BaSrPb2Te4 (P2/m)

BaSrPb2Te4 was built from BaSrSn2Se4 (P2/m) by replacing Sn by Pb, then replacing Se by Te.

Structure relaxed by r2SCAN in the program VASP. Relaxed separately: the hybrid HSE06 (VASP), PBEsol (VASP) and the machine-learned potential PET-MAD-S 1.6.

Computing times, on virtual CPUs of a shared Intel Xeon server
Method | k-points | One run
r2SCAN (VASP) | 3×6×3 | not given
r2SCAN (GPAW) | 3×6×3 | 13 min on 8 CPUs
PBEsol (VASP) | 3×6×3 | not given
MS2 (GPAW) | 3×6×3 | 6.4 min on 4 CPUs
RS-DDH (VASP) | 2×3×2 | not given
HSE06 (VASP) | 2×4×2 | not given
PET-MAD-S 1.6 | n/a | under 1 s on 1 CPU
One run is the wall time to compute the 8-atom cell from scratch, at fixed geometry with those k-points, plus any analysis of its bands, orbitals and charges, which differs between methods. One run of RS-DDH (VASP) leaves out the run for its permittivity. Semilocal runs correct the energies, forces and stresses of HSE06 (VASP) for a coarse k-mesh, and a single run's time leaves them out.

Spin-orbit coupling is left out of the properties listed below, though the crystal holds Pb and Te. The HSE06 k-mesh is coarse, which can put its gap about 0.05 eV off.

The crystal is monoclinic (P2/m). Its primitive cell in POSCAR format:
BaSrPb2Te4
1.0
8.2348 0 0.0005
0 4.7523 0
-2.74 0 7.7731
Te Sr Pb Ba
4 1 2 1
Direct
0.253 0 0.7404
0.747 0 0.2596
0.2608 0.5 0.2634
0.7392 0.5 0.7366
0.5 0.5 0
0 0.5 0.5
0.5 0 0.5
0 0 0

Ba has 6 Te at 3.45 Å; Sr has 6 Te at 3.38 to 3.39 Å.

Property | r2SCAN | HSE06 | PBEsol | PET-MAD-S 1.6
Band gap (eV) | 1.94 | 2.15 | 1.49 | n/a
Formation energy (eV/atom) | −1.264 | −1.203 | −1.037 | −1.277
Volume per atom (Å³) | 38.02 | 37.70 | 36.35 | 37.61
Bulk modulus (GPa) | 37 | n/a | 39 | 36
Harmonic-mean electron mass (m_e) | 0.234 | n/a | 0.193 | n/a
Harmonic-mean hole mass (m_e) | 0.37 | n/a | 0.32 | n/a
Shear modulus (GPa) | 21 | n/a | 21 | 21
Debye temperature from elasticity (K) | 180 | n/a | 178 | 178
Highest TO phonon at Γ (cm⁻¹) | n/a | n/a | 121 | 121

In r2SCAN the gap is direct; the valence edge is mainly Te p and Pb s; the conduction edge is mainly Pb p and Te s.

At 0 K, PBEsol finds no imaginary vibration at the zone centre.